Relaxed structures: TlGaF6

In TlGaF6, one Tl atom in 4 was replaced by Ge or Hg. All runs used one cell of 32 atoms, in which the atoms and the lattice relaxed.

TlGaF6 (R-3), relaxed in r2SCAN+D3(BJ)-ATM:
{"group": "R-3", "cell": {"a": 5.066, "c": 14.149}, "sites": [["F", "18f", 0.0007, 0.304, 0.5775], ["Ga", "3b", 0, 0, 0.5], ["Tl", "3a", 0, 0, 0]]}

TlGaF6 (R-3), relaxed in r2SCANh:
{"group": "R-3", "cell": {"a": 5.118, "c": 14.097}, "sites": [["F", "18f", 0.011, 0.3052, 0.5776], ["Ga", "3b", 0, 0, 0.5], ["Tl", "3a", 0, 0, 0]]}

Ge substituting for Tl in TlGaF6 (R-3), 1 in 4, spin-polarized, relaxed in r2SCAN:
{"group": "R-3", "cell": {"a": 10.193, "c": 14.105}, "sites": [["F", "18f", 0.0033, 0.6798, 0.7713], ["F", "18f", 0.0034, 0.8508, 0.5788], ["F", "18f", 0.0284, 0.1906, 0.7516], ["F", "18f", 0.0292, 0.8707, 0.9259], ["Ga", "3b", 0, 0, 0.5], ["Ga", "9d", 0, 0.5, 0.5], ["Ge", "3a", 0, 0, 0], ["Tl", "9e", 0, 0.5, 0]]}

Ge substituting for Tl in TlGaF6 (R-3), 1 in 4, spin-polarized, relaxed in PBEsol:
{"group": "R-3", "cell": {"a": 10.395, "c": 14.029}, "sites": [["F", "18f", 0.0023, 0.6842, 0.7719], ["F", "18f", 0.0025, 0.1505, 0.4211], ["F", "18f", 0.0291, 0.1963, 0.7496], ["F", "18f", 0.0332, 0.8752, 0.9252], ["Ga", "3b", 0, 0, 0.5], ["Ga", "9d", 0, 0.5, 0.5], ["Ge", "3a", 0, 0, 0], ["Tl", "9e", 0, 0.5, 0]]}

Ge substituting for Tl in TlGaF6 (R-3), 1 in 4, spin-polarized, relaxed in r2SCAN+D3(BJ)-ATM:
{"group": "R-3", "cell": {"a": 10.092, "c": 14.118}, "sites": [["F", "18f", 0.0038, 0.6769, 0.7708], ["F", "18f", 0.0066, 0.8512, 0.5788], ["F", "18f", 0.0262, 0.8673, 0.926], ["F", "18f", 0.0281, 0.1874, 0.7522], ["Ga", "3b", 0, 0, 0.5], ["Ga", "9d", 0, 0.5, 0.5], ["Ge", "3a", 0, 0, 0], ["Tl", "9e", 0, 0.5, 0]]}

Hg substituting for Tl in TlGaF6 (R-3), 1 in 4, spin-polarized, relaxed in r2SCAN:
{"group": "R-3", "cell": {"a": 10.197, "c": 14.144}, "sites": [["F", "18f", 0.0023, 0.6523, 0.4227], ["F", "18f", 0.0024, 0.1522, 0.4225], ["F", "18f", 0.0146, 0.1834, 0.7557], ["F", "18f", 0.015, 0.833, 0.9104], ["Ga", "3b", 0, 0, 0.5], ["Ga", "9d", 0, 0.5, 0.5], ["Hg", "3a", 0, 0, 0], ["Tl", "9e", 0, 0.5, 0]]}

Hg substituting for Tl in TlGaF6 (R-3), 1 in 4, spin-polarized, relaxed in PBEsol:
{"group": "R-3", "cell": {"a": 10.35, "c": 14.086}, "sites": [["F", "18f", 0.0055, 0.1526, 0.4222], ["F", "18f", 0.0056, 0.6529, 0.4226], ["F", "18f", 0.0142, 0.1862, 0.7554], ["F", "18f", 0.0181, 0.8367, 0.9106], ["Ga", "3b", 0, 0, 0.5], ["Ga", "9d", 0, 0.5, 0.5], ["Hg", "3a", 0, 0, 0], ["Tl", "9e", 0, 0.5, 0]]}

Hg substituting for Tl in TlGaF6 (R-3), 1 in 4, spin-polarized, relaxed in r2SCAN+D3(BJ)-ATM:
{"group": "R-3", "cell": {"a": 10.118, "c": 14.145}, "sites": [["F", "18f", 0, 0.848, 0.5775], ["F", "18f", 0.0001, 0.348, 0.5773], ["F", "18f", 0.0128, 0.8307, 0.9103], ["F", "18f", 0.0148, 0.1812, 0.7557], ["Ga", "3b", 0, 0, 0.5], ["Ga", "9d", 0, 0.5, 0.5], ["Hg", "3a", 0, 0, 0], ["Tl", "9e", 0, 0.5, 0]]}

Hg substituting for Tl in TlGaF6 (R-3), 1 in 4, spin-polarized, relaxed in r2SCANh:
{"group": "R-3", "cell": {"a": 10.212, "c": 14.1}, "sites": [["F", "18f", 0.0048, 0.6525, 0.4226], ["F", "18f", 0.0049, 0.1526, 0.4224], ["F", "18f", 0.0142, 0.1855, 0.7557], ["F", "18f", 0.0168, 0.8354, 0.9104], ["Ga", "3b", 0, 0, 0.5], ["Ga", "9d", 0, 0.5, 0.5], ["Hg", "3a", 0, 0, 0], ["Tl", "9e", 0, 0.5, 0]]}

Hg substituting for Tl in TlGaF6 (R-3), 1 in 4, spin-polarized, relaxed in HSE06:
{"group": "R-3", "cell": {"a": 10.628, "c": 14.038}, "sites": [["F", "18f", 0.0127, 0.1978, 0.7556], ["F", "18f", 0.0132, 0.6982, 0.7553], ["F", "18f", 0.0188, 0.1539, 0.4221], ["F", "18f", 0.0287, 0.8485, 0.9106], ["Ga", "3b", 0, 0, 0.5], ["Ga", "9d", 0, 0.5, 0.5], ["Hg", "3a", 0, 0, 0], ["Tl", "9e", 0, 0.5, 0]]}
